Relaxed structures: Al3NP2

In Al3NP2, one P atom in 16 (site 3 of 3) was replaced by O, Si or Te. All runs used one cell of 48 atoms, in which the atoms and the lattice relaxed.

O substituting for P (site 3 of 3) in Al3NP2 (P-4m2), 1 in 16, spin-polarized, relaxed in r2SCAN:
{"group": "I-4m2", "cell": {"a": 7.197, "c": 29.841}, "sites": [["Al", "8i", 0, 0.2245, 0.0431], ["Al", "8i", 0, 0.2458, 0.8944], ["Al", "8i", 0, 0.2473, 0.7007], ["Al", "8i", 0, 0.2522, 0.2017], ["Al", "8i", 0, 0.2535, 0.5469], ["Al", "8i", 0, 0.2562, 0.3981], ["N", "16j", 0.2398, 0.2437, 0.9269], ["O", "2a", 0, 0, 0], ["P", "2b", 0, 0, 0.5], ["P", "4e", 0, 0, 0.1549], ["P", "4e", 0, 0, 0.35], ["P", "4f", 0, 0.5, 0.0015], ["P", "4f", 0, 0.5, 0.1524], ["P", "4f", 0, 0.5, 0.653], ["P", "8h", 0.2497, 0.2503, 0.75]]}

O substituting for P (site 3 of 3) in Al3NP2 (P-4m2), 1 in 16, spin-polarized, relaxed in PBEsol:
{"group": "I-4m2", "cell": {"a": 7.209, "c": 29.608}, "sites": [["Al", "8i", 0, 0.2239, 0.0429], ["Al", "8i", 0, 0.2456, 0.7004], ["Al", "8i", 0, 0.2468, 0.8948], ["Al", "8i", 0, 0.2528, 0.2014], ["Al", "8i", 0, 0.2539, 0.5472], ["Al", "8i", 0, 0.2576, 0.3996], ["N", "16j", 0.2391, 0.2433, 0.9274], ["O", "2a", 0, 0, 0], ["P", "2b", 0, 0, 0.5], ["P", "4e", 0, 0, 0.1544], ["P", "4e", 0, 0, 0.3513], ["P", "4f", 0, 0.5, 0.0018], ["P", "4f", 0, 0.5, 0.1517], ["P", "4f", 0, 0.5, 0.653], ["P", "8h", 0.2498, 0.2502, 0.75]]}

Si substituting for P (site 3 of 3) in Al3NP2 (P-4m2), 1 in 16, spin-polarized, relaxed in r2SCAN:
{"group": "I-4m2", "cell": {"a": 7.229, "c": 30.469}, "sites": [["Al", "8i", 0, 0.2465, 0.3919], ["Al", "8i", 0, 0.2479, 0.5479], ["Al", "8i", 0, 0.2498, 0.2021], ["Al", "8i", 0, 0.2506, 0.893], ["Al", "8i", 0, 0.2512, 0.7025], ["Al", "8i", 0, 0.2536, 0.0507], ["N", "16j", 0.2468, 0.247, 0.5785], ["P", "2b", 0, 0, 0.5], ["P", "4e", 0, 0, 0.1544], ["P", "4e", 0, 0, 0.3439], ["P", "4f", 0, 0.5, 0.1546], ["P", "4f", 0, 0.5, 0.5003], ["P", "4f", 0, 0.5, 0.6548], ["P", "8h", 0.2497, 0.2503, 0.25], ["Si", "2a", 0, 0, 0]]}

Si substituting for P (site 3 of 3) in Al3NP2 (P-4m2), 1 in 16, spin-polarized, relaxed in PBEsol:
{"group": "I-4m2", "cell": {"a": 7.226, "c": 30.369}, "sites": [["Al", "8i", 0, 0.2459, 0.3925], ["Al", "8i", 0, 0.2478, 0.5481], ["Al", "8i", 0, 0.2498, 0.2018], ["Al", "8i", 0, 0.2508, 0.8937], ["Al", "8i", 0, 0.2515, 0.7024], ["Al", "8i", 0, 0.2544, 0.0514], ["N", "16j", 0.2466, 0.2472, 0.5783], ["P", "2b", 0, 0, 0.5], ["P", "4e", 0, 0, 0.154], ["P", "4e", 0, 0, 0.3441], ["P", "4f", 0, 0.5, 0.1542], ["P", "4f", 0, 0.5, 0.5002], ["P", "4f", 0, 0.5, 0.6544], ["P", "8h", 0.2495, 0.2505, 0.25], ["Si", "2a", 0, 0, 0]]}

Te substituting for P (site 3 of 3) in Al3NP2 (P-4m2), 1 in 16, spin-polarized, relaxed in r2SCAN:
{"group": "I-4m2", "cell": {"a": 7.269, "c": 30.449}, "sites": [["Al", "8i", 0, 0.2471, 0.3915], ["Al", "8i", 0, 0.2487, 0.5479], ["Al", "8i", 0, 0.249, 0.2022], ["Al", "8i", 0, 0.2509, 0.7027], ["Al", "8i", 0, 0.253, 0.8927], ["Al", "8i", 0, 0.2744, 0.0534], ["N", "16j", 0.2474, 0.2479, 0.4215], ["P", "2b", 0, 0, 0.5], ["P", "4e", 0, 0, 0.1543], ["P", "4e", 0, 0, 0.3439], ["P", "4f", 0, 0.5, 0.1553], ["P", "4f", 0, 0.5, 0.5007], ["P", "4f", 0, 0.5, 0.6554], ["P", "8h", 0.2497, 0.2503, 0.25], ["Te", "2a", 0, 0, 0]]}

Te substituting for P (site 3 of 3) in Al3NP2 (P-4m2), 1 in 16, spin-polarized, relaxed in PBEsol:
{"group": "I-4m2", "cell": {"a": 7.277, "c": 30.242}, "sites": [["Al", "8i", 0, 0.2441, 0.3924], ["Al", "8i", 0, 0.249, 0.5479], ["Al", "8i", 0, 0.2497, 0.2017], ["Al", "8i", 0, 0.2514, 0.7029], ["Al", "8i", 0, 0.2532, 0.8934], ["Al", "8i", 0, 0.2728, 0.054], ["N", "16j", 0.247, 0.2479, 0.5782], ["P", "2b", 0, 0, 0.5], ["P", "4e", 0, 0, 0.1537], ["P", "4e", 0, 0, 0.3437], ["P", "4f", 0, 0.5, 0.1539], ["P", "4f", 0, 0.5, 0.5001], ["P", "4f", 0, 0.5, 0.6552], ["P", "8h", 0.2487, 0.2513, 0.25], ["Te", "2a", 0, 0, 0]]}
